Relaxed structures: Cd4Hg2S3Te3

In Cd4Hg2S3Te3, a fraction x of the Hg atoms was replaced by Zn. Every composition used one cell of 12 atoms with 2 of these sites, and the atoms and the lattice relaxed.

Cd4Hg2S3Te3 (Cm), relaxed in HSE06 (VASP):
{"group": "Cm", "cell": {"a": 22.878, "b": 4.408, "c": 7.205, "beta": 90.03}, "sites": [["Cd", "2a", 0.0523, 0.5, 0.9755], ["Cd", "2a", 0.1105, 0, 0.5253], ["Cd", "2a", 0.2127, 0, 0.9805], ["Cd", "2a", 0.2891, 0.5, 0.479], ["Hg", "2a", 0.3951, 0.5, 0.0222], ["Hg", "2a", 0.4401, 0, 0.5244], ["S", "2a", 0.1052, 0, 0.8779], ["S", "2a", 0.3949, 0.5, 0.3822], ["S", "2a", 0.4438, 0, 0.8842], ["Te", "2a", 0.0526, 0.5, 0.3719], ["Te", "2a", 0.2227, 0, 0.3692], ["Te", "2a", 0.2811, 0.5, 0.8698]]}

Cd4Hg2S3Te3 (Cm), relaxed in PBEsol (VASP):
{"group": "Cm", "cell": {"a": 22.617, "b": 4.367, "c": 7.147, "beta": 90.03}, "sites": [["Cd", "2a", 0.0525, 0.5, 0.9755], ["Cd", "2a", 0.1107, 0, 0.5255], ["Cd", "2a", 0.2122, 0, 0.9789], ["Cd", "2a", 0.2892, 0.5, 0.479], ["Hg", "2a", 0.3956, 0.5, 0.0233], ["Hg", "2a", 0.4397, 0, 0.5262], ["S", "2a", 0.1046, 0, 0.8775], ["S", "2a", 0.3954, 0.5, 0.3832], ["S", "2a", 0.4436, 0, 0.8855], ["Te", "2a", 0.0529, 0.5, 0.3709], ["Te", "2a", 0.2228, 0, 0.3675], ["Te", "2a", 0.2809, 0.5, 0.8691]]}

Cd4ZnHgS3Te3 (Cm), relaxed in PBEsol (VASP):
{"group": "Cm", "cell": {"a": 22.566, "b": 4.278, "c": 7.007, "beta": 90.63}, "sites": [["Cd", "2a", 0.0505, 0.5, 0.9715], ["Cd", "2a", 0.108, 0, 0.5199], ["Cd", "2a", 0.2122, 0, 0.9809], ["Cd", "2a", 0.293, 0.5, 0.4805], ["Hg", "2a", 0.3988, 0.5, 0.0271], ["S", "2a", 0.1049, 0, 0.8786], ["S", "2a", 0.401, 0.5, 0.3974], ["S", "2a", 0.4431, 0, 0.8597], ["Te", "2a", 0.0446, 0.5, 0.3724], ["Te", "2a", 0.222, 0, 0.3753], ["Te", "2a", 0.2832, 0.5, 0.8761], ["Zn", "2a", 0.4387, 0, 0.5227]]}

Cd4ZnHgS3Te3 (Cm), relaxed in r2SCAN (VASP):
{"group": "Cm", "cell": {"a": 22.774, "b": 4.32, "c": 7.071, "beta": 90.69}, "sites": [["Cd", "2a", 0.0505, 0.5, 0.971], ["Cd", "2a", 0.1077, 0, 0.5202], ["Cd", "2a", 0.2125, 0, 0.9825], ["Cd", "2a", 0.2929, 0.5, 0.4807], ["Hg", "2a", 0.3984, 0.5, 0.027], ["S", "2a", 0.1051, 0, 0.8789], ["S", "2a", 0.4008, 0.5, 0.3977], ["S", "2a", 0.4434, 0, 0.8571], ["Te", "2a", 0.0446, 0.5, 0.3722], ["Te", "2a", 0.2219, 0, 0.3766], ["Te", "2a", 0.2831, 0.5, 0.8765], ["Zn", "2a", 0.4391, 0, 0.5215]]}

Cd4Zn2S3Te3 (Cm), relaxed in PBEsol (VASP):
{"group": "Cm", "cell": {"a": 22.552, "b": 4.204, "c": 6.845, "beta": 90.14}, "sites": [["Cd", "2a", 0.0471, 0.5, 0.9723], ["Cd", "2a", 0.1084, 0, 0.5237], ["Cd", "2a", 0.2149, 0, 0.9743], ["Cd", "2a", 0.2949, 0.5, 0.476], ["S", "2a", 0.1056, 0, 0.8887], ["S", "2a", 0.4013, 0.5, 0.3718], ["S", "2a", 0.4372, 0, 0.8734], ["Te", "2a", 0.043, 0.5, 0.3808], ["Te", "2a", 0.2218, 0, 0.3774], ["Te", "2a", 0.2903, 0.5, 0.881], ["Zn", "2a", 0.3996, 0.5, 0.0206], ["Zn", "2a", 0.4359, 0, 0.5219]]}

Cd4Zn2S3Te3 (Cm), relaxed in r2SCAN (VASP):
{"group": "Cm", "cell": {"a": 22.805, "b": 4.238, "c": 6.896, "beta": 90.16}, "sites": [["Cd", "2a", 0.0473, 0.5, 0.972], ["Cd", "2a", 0.1081, 0, 0.5233], ["Cd", "2a", 0.2152, 0, 0.975], ["Cd", "2a", 0.2945, 0.5, 0.4766], ["S", "2a", 0.1061, 0, 0.8888], ["S", "2a", 0.4007, 0.5, 0.3712], ["S", "2a", 0.4377, 0, 0.8725], ["Te", "2a", 0.0427, 0.5, 0.3812], ["Te", "2a", 0.2214, 0, 0.3786], ["Te", "2a", 0.2907, 0.5, 0.8819], ["Zn", "2a", 0.3996, 0.5, 0.0202], ["Zn", "2a", 0.4361, 0, 0.5207]]}
